Relaxed structures: Hg2Zn3Se2Te3

One point defect at a time was put into Hg2Zn3Se2Te3: Hg-on-Zn antisite (site 3 of 3); Te interstitial; O interstitial. The perfect cell has 30 atoms. Its lattice was held, and the atoms relaxed.

Hg2Zn3Se2Te3 (Cm), relaxed in r2SCAN:
{"group": "Cm", "cell": {"a": 7.524, "b": 4.344, "c": 17.837, "beta": 98.08}, "sites": [["Hg", "2a", 0.202, 0.5, 0.1043], ["Hg", "2a", 0.4012, 0.5, 0.704], ["Se", "2a", 0.0534, 0, 0.1587], ["Se", "2a", 0.2527, 0, 0.7583], ["Te", "2a", 0.1481, 0.5, 0.9452], ["Te", "2a", 0.3485, 0.5, 0.5448], ["Te", "2a", 0.4483, 0, 0.346], ["Zn", "2a", 0.0986, 0, 0.2967], ["Zn", "2a", 0.2986, 0, 0.8966], ["Zn", "2a", 0.4986, 0, 0.4954]]}

Hg2Zn3Se2Te3 (Cm), relaxed in PBEsol:
{"group": "Cm", "cell": {"a": 7.468, "b": 4.312, "c": 17.685, "beta": 98.09}, "sites": [["Hg", "2a", 0.0985, 0, 0.2953], ["Hg", "2a", 0.2978, 0, 0.8952], ["Se", "2a", 0.2475, 0.5, 0.2422], ["Se", "2a", 0.4468, 0.5, 0.842], ["Te", "2a", 0.0519, 0.5, 0.6541], ["Te", "2a", 0.1513, 0, 0.455], ["Te", "2a", 0.3518, 0, 0.0547], ["Zn", "2a", 0.0012, 0.5, 0.5044], ["Zn", "2a", 0.2015, 0.5, 0.1036], ["Zn", "2a", 0.4017, 0.5, 0.7036]]}

Hg2Zn3Se2Te3 (Cm), relaxed in HSE06:
{"group": "Cm", "cell": {"a": 7.548, "b": 4.358, "c": 17.876, "beta": 98.09}, "sites": [["Hg", "2a", 0.0986, 0, 0.2954], ["Hg", "2a", 0.2981, 0, 0.8955], ["Se", "2a", 0.2476, 0.5, 0.2425], ["Se", "2a", 0.4472, 0.5, 0.8426], ["Te", "2a", 0.0516, 0.5, 0.654], ["Te", "2a", 0.1512, 0, 0.4543], ["Te", "2a", 0.3516, 0, 0.0543], ["Zn", "2a", 0.0012, 0.5, 0.5041], ["Zn", "2a", 0.2014, 0.5, 0.1036], ["Zn", "2a", 0.4015, 0.5, 0.7038]]}

A neutral Hg-on-Zn antisite (site 3 of 3) in Hg2Zn3Se2Te3 (Cm), 30-atom cell, relaxed in r2SCAN:
30
Lattice="0 -7.5235 0 -6.5156 -3.7618 0 2.1719 -1.2539 -17.6596" pbc="T T T"
Te -4.342 -10.181 -16.754
Te -0.127 -9.958 -16.755
Te -2.041 -6.196 -16.754
Hg -4.341 -7.525 -15.905
Zn 0.002 -7.525 -15.8
Zn -2.17 -3.763 -15.8
Se 0.001 -7.527 -13.372
Se -2.169 -3.761 -13.372
Se -4.346 -7.522 -13.239
Hg -2.159 -8.785 -12.391
Hg -4.339 -4.996 -12.392
Hg -0.015 -5.03 -12.392
Te -2.169 -8.779 -9.587
Te -4.343 -5.005 -9.587
Te -0.009 -5.021 -9.587
Zn -4.345 -10.025 -8.731
Zn -2.178 -6.271 -8.731
Zn 0.003 -2.51 -8.747
Te -4.341 -10.03 -6.099
Te -2.172 -6.272 -6.099
Te 0.005 -2.511 -6.118
Zn -4.347 -7.521 -5.251
Zn 0.002 -7.531 -5.26
Zn -2.164 -3.76 -5.26
Se -4.37 -7.509 -2.821
Se -0.003 -7.548 -2.827
Se -2.152 -3.747 -2.827
Hg -2.199 -8.762 -1.893
Hg -4.322 -4.997 -1.893
Hg -0.005 -5.044 -1.893

A neutral Hg-on-Zn antisite (site 3 of 3) in Hg2Zn3Se2Te3 (Cm), 30-atom cell, relaxed in PBEsol:
30
Lattice="0 -7.4684 0 -6.4678 -3.7342 0 2.1559 -1.2447 -17.509" pbc="T T T"
Te -4.311 -10.104 -16.618
Te -0.123 -9.887 -16.618
Te -2.028 -6.152 -16.618
Hg -4.309 -7.47 -15.76
Zn 0.002 -7.47 -15.657
Zn -2.154 -3.735 -15.657
Se 0 -7.471 -13.246
Se -2.153 -3.733 -13.246
Se -4.314 -7.467 -13.124
Hg -2.144 -8.72 -12.294
Hg -4.308 -4.96 -12.294
Hg -0.015 -4.992 -12.294
Te -2.154 -8.714 -9.507
Te -4.312 -4.968 -9.507
Te -0.009 -4.984 -9.507
Zn -4.314 -9.951 -8.658
Zn -2.163 -6.225 -8.658
Zn 0.003 -2.491 -8.675
Te 0.006 -2.493 -6.064
Te -4.309 -9.957 -6.044
Te -2.155 -6.227 -6.044
Zn -4.315 -7.467 -5.203
Zn 0.003 -7.477 -5.212
Zn -2.147 -3.732 -5.212
Se -4.338 -7.453 -2.786
Se -0.003 -7.493 -2.793
Se -2.137 -3.719 -2.793
Hg -2.182 -8.698 -1.893
Hg -4.292 -4.961 -1.893
Hg -0.005 -5.005 -1.893

A neutral Hg-on-Zn antisite (site 3 of 3) in Hg2Zn3Se2Te3 (Cm), 30-atom cell, relaxed in HSE06:
30
Lattice="0 -7.5476 0 -6.5364 -3.7738 0 2.1788 -1.2579 -17.6976" pbc="T T T"
Te -4.357 -10.198 -16.795
Te -0.114 -9.998 -16.795
Te -2.062 -6.223 -16.795
Hg -4.356 -7.549 -15.93
Zn 0.001 -7.548 -15.835
Zn -2.178 -3.774 -15.835
Se 0 -7.55 -13.386
Se -2.176 -3.773 -13.386
Se -4.359 -7.547 -13.268
Hg -2.168 -8.812 -12.431
Hg -4.354 -5.015 -12.432
Hg -0.012 -5.043 -12.432
Te -2.176 -8.807 -9.626
Te -4.357 -5.022 -9.627
Te -0.008 -5.037 -9.627
Zn -4.359 -10.058 -8.759
Zn -2.184 -6.291 -8.759
Zn 0.003 -2.518 -8.773
Te -4.355 -10.062 -6.114
Te -2.179 -6.292 -6.114
Te 0.004 -2.518 -6.131
Zn 0.002 -7.555 -5.26
Zn -4.361 -7.546 -5.253
Zn -2.172 -3.772 -5.26
Se -0.002 -7.569 -2.809
Se -4.379 -7.535 -2.804
Se -2.162 -3.761 -2.809
Hg -2.202 -8.792 -1.897
Hg -0.004 -5.056 -1.897
Hg -4.339 -5.016 -1.897

A neutral Te interstitial in Hg2Zn3Se2Te3 (Cm), 30-atom cell, relaxed in r2SCAN:
31
Lattice="0 -7.5235 0 -6.5156 -3.7618 0 2.1719 -1.2539 -17.6596" pbc="T T T"
Te -2.061 -6.048 -16.708
Te 0.05 -2.371 -16.711
Te -4.33 -9.862 -16.61
Zn -4.237 -7.311 -15.956
Zn 0.026 -7.389 -15.809
Zn -2.149 -3.534 -15.802
Se 0.062 -8.297 -13.561
Se -3.626 -7.308 -13.584
Se -1.978 -3.781 -13.407
Hg 0.925 -4.764 -12.759
Hg -4.097 -4.931 -12.357
Hg -2.405 -9.289 -11.951
Te -0.469 -6.596 -11.575
Te -4.463 -4.832 -9.535
Te -2.395 -8.613 -9.31
Te -0.178 -4.771 -9.198
Zn -0.12 -2.235 -8.563
Zn -4.579 -9.905 -8.489
Zn -2.369 -6.015 -8.49
Te -4.417 -9.95 -5.891
Te -2.275 -6.2 -5.895
Te -0.059 -2.366 -5.948
Zn -2.214 -3.67 -5.153
Zn -4.448 -7.436 -5.08
Zn -0.076 -7.412 -5.062
Se -4.416 -7.432 -2.664
Se -0.043 -7.438 -2.655
Se -2.161 -3.677 -2.74
Hg -2.245 -8.719 -1.822
Hg -4.33 -4.902 -1.842
Hg -0.052 -4.958 -1.722

A neutral Te interstitial in Hg2Zn3Se2Te3 (Cm), 30-atom cell, relaxed in PBEsol:
31
Lattice="0 -7.4684 0 -6.4678 -3.7342 0 2.1559 -1.2447 -17.509" pbc="T T T"
Te -2.054 -6.008 -16.556
Te 0.043 -2.353 -16.553
Te -4.29 -9.804 -16.456
Zn -4.218 -7.273 -15.821
Zn 0.023 -7.324 -15.662
Zn -2.125 -3.525 -15.633
Se -3.609 -7.235 -13.455
Se 0.051 -8.289 -13.448
Se -1.914 -3.776 -13.249
Hg 0.891 -4.736 -12.64
Hg -4.071 -4.86 -12.26
Hg -2.429 -9.17 -11.902
Te -0.49 -6.583 -11.451
Te -4.437 -4.768 -9.468
Te -2.383 -8.535 -9.247
Te -0.179 -4.724 -9.138
Zn -0.125 -2.195 -8.515
Zn -4.547 -9.814 -8.419
Zn -2.362 -5.965 -8.436
Te -2.25 -6.162 -5.854
Te -0.051 -2.357 -5.914
Te -4.377 -9.882 -5.84
Zn -2.188 -3.65 -5.118
Zn -4.408 -7.384 -5.04
Zn -0.07 -7.368 -5.025
Se -2.134 -3.655 -2.712
Se -4.372 -7.378 -2.633
Se -0.036 -7.388 -2.625
Hg -2.217 -8.66 -1.8
Hg -4.29 -4.865 -1.824
Hg -0.036 -4.922 -1.707

A neutral O interstitial in Hg2Zn3Se2Te3 (Cm), 30-atom cell, relaxed in r2SCAN:
31
Lattice="0 -7.5235 0 -6.5156 -3.7618 0 2.1719 -1.2539 -17.6596" pbc="T T T"
Te -4.254 -9.923 -16.736
Te -2.123 -6.188 -16.683
Te 0.05 -2.422 -16.688
Zn 0.104 -7.409 -15.913
Zn -4.301 -7.436 -15.811
Zn -2.122 -3.683 -15.816
Se 0.227 -7.335 -13.485
Se -4.238 -7.361 -13.374
Se -2.028 -3.668 -13.378
Hg -1.958 -8.599 -12.793
Hg 0.227 -4.897 -12.319
Hg -4.178 -4.791 -12.317
O -3.595 -9.541 -10.086
Te -1.947 -8.589 -9.902
Te -4.573 -5.163 -9.586
Te -0.291 -5.05 -9.588
Zn -4.705 -10.182 -8.711
Zn -2.411 -6.293 -8.695
Zn -0.193 -2.616 -8.69
Te -4.412 -10.015 -6.128
Te -2.254 -6.268 -6.082
Te -0.092 -2.503 -6.076
Zn -4.426 -7.513 -5.231
Zn -0.06 -7.506 -5.236
Zn -2.26 -3.759 -5.221
Se -4.375 -7.485 -2.802
Se -0.05 -7.487 -2.802
Se -2.236 -3.732 -2.79
Hg -0.036 -4.967 -1.88
Hg -2.213 -8.752 -1.829
Hg -4.411 -4.982 -1.821

A neutral O interstitial in Hg2Zn3Se2Te3 (Cm), 30-atom cell, relaxed in PBEsol:
31
Lattice="0 -7.4684 0 -6.4678 -3.7342 0 2.1559 -1.2447 -17.509" pbc="T T T"
Te -4.218 -9.848 -16.597
Te -2.107 -6.14 -16.542
Te 0.052 -2.406 -16.546
Zn 0.105 -7.354 -15.788
Zn -4.263 -7.379 -15.673
Zn -2.101 -3.653 -15.678
Se 0.228 -7.28 -13.373
Se -2.045 -3.634 -13.253
Se -4.217 -7.336 -13.249
Hg -1.936 -8.531 -12.679
Hg 0.149 -4.858 -12.255
Hg -4.183 -4.822 -12.253
O -3.56 -9.467 -10.012
Te -1.906 -8.512 -9.819
Te -4.536 -5.115 -9.512
Te -0.278 -5.016 -9.514
Zn -4.66 -10.101 -8.63
Zn -2.386 -6.231 -8.617
Zn -0.174 -2.6 -8.61
Te -4.375 -9.94 -6.065
Te -2.232 -6.219 -6.023
Te -0.086 -2.483 -6.015
Zn -4.386 -7.455 -5.177
Zn -0.053 -7.449 -5.183
Zn -2.237 -3.729 -5.165
Se -4.342 -7.427 -2.763
Se -0.051 -7.432 -2.764
Se -2.219 -3.703 -2.749
Hg -0.035 -4.931 -1.872
Hg -2.198 -8.686 -1.82
Hg -4.378 -4.943 -1.813

A neutral O interstitial in Hg2Zn3Se2Te3 (Cm), 30-atom cell, relaxed in HSE06:
31
Lattice="0 -7.5476 0 -6.5364 -3.7738 0 2.1788 -1.2579 -17.6976" pbc="T T T"
Te -4.281 -9.962 -16.781
Te -2.14 -6.211 -16.736
Te 0.039 -2.437 -16.738
Zn 0.089 -7.44 -15.952
Zn -4.323 -7.463 -15.852
Zn -2.137 -3.7 -15.853
Se 0.202 -7.373 -13.507
Se -4.267 -7.42 -13.397
Se -2.075 -3.674 -13.398
Hg -1.976 -8.633 -12.783
Hg -4.233 -4.868 -12.398
Hg 0.155 -4.916 -12.4
O -3.561 -9.543 -10.043
Te -1.92 -8.599 -9.916
Te -4.553 -5.154 -9.638
Te -0.253 -5.051 -9.641
Zn -4.703 -10.205 -8.709
Zn -2.382 -6.271 -8.731
Zn -0.138 -2.616 -8.726
Te -4.434 -10.051 -6.112
Te -2.262 -6.287 -6.1
Te -0.091 -2.511 -6.095
Zn -4.441 -7.533 -5.232
Zn -0.071 -7.536 -5.23
Zn -2.263 -3.773 -5.224
Se -4.387 -7.505 -2.784
Se -0.049 -7.513 -2.779
Se -2.232 -3.743 -2.775
Hg -0.03 -4.985 -1.884
Hg -2.222 -8.78 -1.84
Hg -4.414 -4.992 -1.837
